Relaxed structures: CaCdMo2O8

Biaxial strain was applied to CaCdMo2O8 in the (100) plane. Positive strain is tensile. The atoms and the rest of the lattice relaxed, so that the only stress is the imposed one.

CaCdMo2O8 (I-4), -1% biaxial strain in the (100) plane, relaxed in PBEsol (GPAW):
{"group": "C2", "cell": {"a": 7.283, "b": 11.072, "c": 5.118, "beta": 134.19}, "sites": [["Ca", "2a", 0, 0, 0], ["Cd", "2b", 0, 0.2501, 0.5], ["Mo", "2a", 0, 0.502, 0], ["Mo", "2b", 0, 0.7479, 0.5], ["O", "4c", 0.1507, 0.413, 0.9069], ["O", "4c", 0.1541, 0.8363, 0.4121], ["O", "4c", 0.2407, 0.6626, 0.9], ["O", "4c", 0.2421, 0.5879, 0.398]]}

CaCdMo2O8 (I-4), -0.5% biaxial strain in the (100) plane, relaxed in PBEsol (GPAW):
{"group": "C2", "cell": {"a": 7.298, "b": 11.127, "c": 5.144, "beta": 134.6}, "sites": [["Ca", "2a", 0, 0, 0], ["Cd", "2b", 0, 0.25, 0.5], ["Mo", "2a", 0, 0.501, 0], ["Mo", "2b", 0, 0.749, 0.5], ["O", "4c", 0.1514, 0.4132, 0.9077], ["O", "4c", 0.1547, 0.8362, 0.4126], ["O", "4c", 0.2414, 0.6633, 0.8987], ["O", "4c", 0.2428, 0.5873, 0.3967]]}

CaCdMo2O8 (I-4), +0.5% biaxial strain in the (100) plane, relaxed in PBEsol (GPAW):
{"group": "C2", "cell": {"a": 7.302, "b": 11.239, "c": 5.146, "beta": 134.63}, "sites": [["Ca", "2a", 0, 0, 0], ["Cd", "2b", 0, 0.75, 0.5], ["Mo", "2a", 0, 0.4992, 0], ["Mo", "2b", 0, 0.2508, 0.5], ["O", "4c", 0.1508, 0.5861, 0.9067], ["O", "4c", 0.154, 0.1646, 0.4112], ["O", "4c", 0.2421, 0.3358, 0.8984], ["O", "4c", 0.2431, 0.4135, 0.396]]}

CaCdMo2O8 (I-4), +1% biaxial strain in the (100) plane, relaxed in PBEsol (GPAW):
{"group": "C2", "cell": {"a": 7.293, "b": 11.295, "c": 5.121, "beta": 134.27}, "sites": [["Ca", "2a", 0, 0.9999, 0], ["Cd", "2b", 0, 0.7499, 0.5], ["Mo", "2a", 0, 0.4985, 0], ["Mo", "2b", 0, 0.2516, 0.5], ["O", "4c", 0.1495, 0.5855, 0.9047], ["O", "4c", 0.1527, 0.1653, 0.4093], ["O", "4c", 0.2421, 0.3355, 0.8992], ["O", "4c", 0.2427, 0.4138, 0.3965]]}

CaCdMo2O8 (I-4), +1% biaxial strain in the (100) plane, other dimensions held, relaxed in PBEsol (GPAW):
{"group": "C2", "cell": {"a": 7.348, "b": 11.295, "c": 5.17, "beta": 134.71}, "sites": [["Ca", "2a", 0, 0.9999, 0], ["Cd", "2b", 0, 0.75, 0.5], ["Mo", "2a", 0, 0.4995, 0], ["Mo", "2b", 0, 0.2506, 0.5], ["O", "4c", 0.1486, 0.5858, 0.9046], ["O", "4c", 0.152, 0.1649, 0.4096], ["O", "4c", 0.242, 0.3353, 0.8965], ["O", "4c", 0.2429, 0.414, 0.3939]]}
